Relaxed structures: Ti3V

In Ti3V, every V atom was replaced by Mo or Ta. Each began in the structure of Ti3V, and the atoms and the lattice relaxed within its symmetry.

Ti3V (Cmcm), relaxed in PBEsol (our DFT code):
{"group": "Cmcm", "cell": {"a": 7.027, "b": 8.429, "c": 4.243}, "sites": [["Ti", "4c", 0, 0.118, 0.75], ["Ti", "8g", 0.2166, 0.3849, 0.75], ["V", "4c", 0, 0.3319, 0.25]]}

Ti3V (Cmcm), relaxed in BEEF-vdW (VASP):
{"group": "Cmcm", "cell": {"a": 7.126, "b": 8.523, "c": 4.295}, "sites": [["Ti", "4c", 0, 0.1171, 0.75], ["Ti", "8g", 0.2164, 0.3851, 0.75], ["V", "4c", 0, 0.3315, 0.25]]}

Ti3V (Cmcm), relaxed in HSE06 (our DFT code):
{"group": "Cmcm", "cell": {"a": 7.188, "b": 8.504, "c": 4.23}, "sites": [["Ti", "4c", 0, 0.1181, 0.75], ["Ti", "8g", 0.2142, 0.3858, 0.75], ["V", "4c", 0, 0.3297, 0.25]]}

Ti3Mo (Cmcm), relaxed in BEEF-vdW (VASP):
{"group": "Cmcm", "cell": {"a": 6.614, "b": 9.082, "c": 4.406}, "sites": [["Mo", "4c", 0, 0.3643, 0.25], ["Ti", "4c", 0, 0.1113, 0.75], ["Ti", "8g", 0.2272, 0.3741, 0.75]]}

Ti3Mo (Cmcm), relaxed in HSE06 (our DFT code):
{"group": "Cmcm", "cell": {"a": 6.685, "b": 9.037, "c": 4.357}, "sites": [["Mo", "4c", 0, 0.3636, 0.25], ["Ti", "4c", 0, 0.1145, 0.75], ["Ti", "8g", 0.2217, 0.3828, 0.75]]}

Ti3Ta (Cmcm), relaxed in PBEsol (our DFT code):
{"group": "Cmcm", "cell": {"a": 6.517, "b": 9.488, "c": 4.368}, "sites": [["Ta", "4c", 0, 0.3592, 0.25], ["Ti", "4c", 0, 0.1614, 0.75], ["Ti", "8g", 0.2418, 0.1004, 0.25]]}

Ti3Ta (Cmcm), relaxed in r2SCAN (our DFT code):
{"group": "Cmcm", "cell": {"a": 6.443, "b": 9.715, "c": 4.452}, "sites": [["Ta", "4c", 0, 0.3614, 0.25], ["Ti", "4c", 0, 0.1676, 0.75], ["Ti", "8g", 0.2379, 0.0969, 0.25]]}

Ti3Ta (Cmcm), relaxed in HSE06 (our DFT code):
{"group": "Cmcm", "cell": {"a": 6.376, "b": 9.781, "c": 4.464}, "sites": [["Ta", "4c", 0, 0.3635, 0.25], ["Ti", "4c", 0, 0.1729, 0.75], ["Ti", "8g", 0.234, 0.0928, 0.25]]}

Ti3Ta (Cmcm), held on the lattice of Ti3V, relaxed in PBEsol (our DFT code):
{"group": "Cmcm", "cell": {"a": 7.025, "b": 8.431, "c": 4.243}, "sites": [["Ta", "4c", 0, 0.34, 0.25], ["Ti", "4c", 0, 0.1166, 0.75], ["Ti", "8g", 0.227, 0.3857, 0.75]]}

Ti3Ta (Cmcm), held on the lattice of Ti3V, relaxed in r2SCAN (our DFT code):
{"group": "Cmcm", "cell": {"a": 7.145, "b": 8.501, "c": 4.277}, "sites": [["Ta", "4c", 0, 0.3361, 0.25], ["Ti", "4c", 0, 0.114, 0.75], ["Ti", "8g", 0.2247, 0.3861, 0.75]]}

Ti3Ta (Cmcm), held on the lattice of Ti3V, relaxed in HSE06 (our DFT code):
{"group": "Cmcm", "cell": {"a": 7.187, "b": 8.504, "c": 4.23}, "sites": [["Ta", "4c", 0, 0.3355, 0.25], ["Ti", "4c", 0, 0.1136, 0.75], ["Ti", "8g", 0.2262, 0.3868, 0.75]]}
